Relaxed structures: Ag2CuAl2

One point defect at a time was put into Ag2CuAl2: Cu vacancy; Ag-on-Cu antisite; Ag vacancy (next to 9 Ag and 3 Cu). The perfect cell has 35 atoms. Its lattice was held, and the atoms relaxed.

A neutral Cu vacancy in Ag2CuAl2 (R3m), 35-atom cell, relaxed in r2SCAN:
{"group": "R3", "cell": {"a": 7.562, "c": 32.909}, "sites": [["Ag", "3a", 0, 0, 0.2322], ["Ag", "3a", 0, 0, 0.8267], ["Ag", "9b", 0.0463, 0.2385, 0.9], ["Ag", "9b", 0.0472, 0.2376, 0.4945], ["Ag", "9b", 0.1419, 0.7135, 0.8265], ["Ag", "9b", 0.1439, 0.7138, 0.2362], ["Al", "3a", 0, 0, 0.0253], ["Al", "3a", 0, 0, 0.4267], ["Al", "9b", 0.0462, 0.2395, 0.0925], ["Al", "9b", 0.0467, 0.2343, 0.6878], ["Al", "9b", 0.1376, 0.7089, 0.024], ["Al", "9b", 0.1439, 0.7144, 0.426], ["Cu", "9b", 0.0336, 0.2229, 0.299], ["Cu", "9b", 0.1471, 0.7036, 0.6326]]}

A neutral Cu vacancy in Ag2CuAl2 (R3m), 35-atom cell, relaxed in PBEsol:
{"group": "R3", "cell": {"a": 7.542, "c": 32.609}, "sites": [["Ag", "3a", 0, 0, 0.2558], ["Ag", "3a", 0, 0, 0.6605], ["Ag", "9b", 0.0464, 0.2386, 0.3283], ["Ag", "9b", 0.0471, 0.2374, 0.9235], ["Ag", "9b", 0.1415, 0.7133, 0.2555], ["Ag", "9b", 0.1441, 0.7136, 0.6646], ["Al", "3a", 0, 0, 0.4537], ["Al", "3a", 0, 0, 0.8561], ["Al", "9b", 0.0458, 0.2395, 0.5219], ["Al", "9b", 0.0463, 0.2329, 0.1155], ["Al", "9b", 0.1379, 0.7094, 0.4524], ["Al", "9b", 0.1441, 0.7145, 0.8553], ["Cu", "9b", 0.0342, 0.2222, 0.727], ["Cu", "9b", 0.1471, 0.703, 0.0606]]}

A neutral Ag-on-Cu antisite in Ag2CuAl2 (R3m), 35-atom cell, relaxed in r2SCAN:
{"group": "R3", "cell": {"a": 7.562, "c": 32.909}, "sites": [["Ag", "3a", 0, 0, 0.2331], ["Ag", "3a", 0, 0, 0.6316], ["Ag", "3a", 0, 0, 0.8271], ["Ag", "9b", 0.0445, 0.2374, 0.9003], ["Ag", "9b", 0.0478, 0.2383, 0.493], ["Ag", "9b", 0.1382, 0.7153, 0.2316], ["Ag", "9b", 0.1441, 0.7161, 0.8265], ["Al", "3a", 0, 0, 0.0248], ["Al", "3a", 0, 0, 0.4262], ["Al", "9b", 0.0492, 0.2464, 0.6919], ["Al", "9b", 0.0498, 0.2385, 0.0933], ["Al", "9b", 0.1406, 0.7112, 0.0243], ["Al", "9b", 0.1437, 0.7141, 0.4263], ["Cu", "9b", 0.0421, 0.2304, 0.2992], ["Cu", "9b", 0.1438, 0.7082, 0.6327]]}

A neutral Ag-on-Cu antisite in Ag2CuAl2 (R3m), 35-atom cell, relaxed in PBEsol:
{"group": "R3", "cell": {"a": 7.542, "c": 32.609}, "sites": [["Ag", "3a", 0, 0, 0.0601], ["Ag", "3a", 0, 0, 0.256], ["Ag", "3a", 0, 0, 0.6614], ["Ag", "9b", 0.0446, 0.2374, 0.3286], ["Ag", "9b", 0.0477, 0.2382, 0.9219], ["Ag", "9b", 0.1384, 0.7153, 0.6602], ["Ag", "9b", 0.144, 0.7161, 0.2554], ["Al", "3a", 0, 0, 0.4529], ["Al", "3a", 0, 0, 0.8554], ["Al", "9b", 0.0493, 0.2465, 0.1202], ["Al", "9b", 0.0497, 0.2384, 0.5225], ["Al", "9b", 0.1408, 0.7115, 0.4526], ["Al", "9b", 0.1437, 0.7143, 0.8556], ["Cu", "9b", 0.0428, 0.2312, 0.7272], ["Cu", "9b", 0.1435, 0.7088, 0.0606]]}

A neutral Ag vacancy (next to 9 Ag and 3 Cu) in Ag2CuAl2 (R3m), 35-atom cell, relaxed in r2SCAN:
{"group": "R3", "cell": {"a": 7.562, "c": 32.909}, "sites": [["Ag", "3a", 0, 0, 0.1131], ["Ag", "9b", 0.0481, 0.2386, 0.7796], ["Ag", "9b", 0.0505, 0.244, 0.1861], ["Ag", "9b", 0.1404, 0.7183, 0.5194], ["Ag", "9b", 0.144, 0.7138, 0.1137], ["Al", "3a", 0, 0, 0.3093], ["Al", "3a", 0, 0, 0.712], ["Al", "9b", 0.0466, 0.2382, 0.9757], ["Al", "9b", 0.0474, 0.2375, 0.3789], ["Al", "9b", 0.1428, 0.714, 0.7119], ["Al", "9b", 0.1428, 0.7141, 0.3094], ["Cu", "3a", 0, 0, 0.9175], ["Cu", "9b", 0.0458, 0.231, 0.584], ["Cu", "9b", 0.1408, 0.7132, 0.9177]]}

A neutral Ag vacancy (next to 9 Ag and 3 Cu) in Ag2CuAl2 (R3m), 35-atom cell, relaxed in PBEsol:
{"group": "R3", "cell": {"a": 7.542, "c": 32.609}, "sites": [["Ag", "3a", 0, 0, 0.8278], ["Ag", "9b", 0.0483, 0.2386, 0.4942], ["Ag", "9b", 0.0497, 0.2431, 0.9002], ["Ag", "9b", 0.1405, 0.7175, 0.2334], ["Ag", "9b", 0.1442, 0.7138, 0.8283], ["Al", "3a", 0, 0, 0.0234], ["Al", "3a", 0, 0, 0.4271], ["Al", "9b", 0.0462, 0.2382, 0.6896], ["Al", "9b", 0.0474, 0.2375, 0.094], ["Al", "9b", 0.1426, 0.714, 0.0234], ["Al", "9b", 0.1427, 0.7137, 0.4269], ["Cu", "3a", 0, 0, 0.6312], ["Cu", "9b", 0.0455, 0.2296, 0.2975], ["Cu", "9b", 0.1413, 0.7132, 0.6315]]}
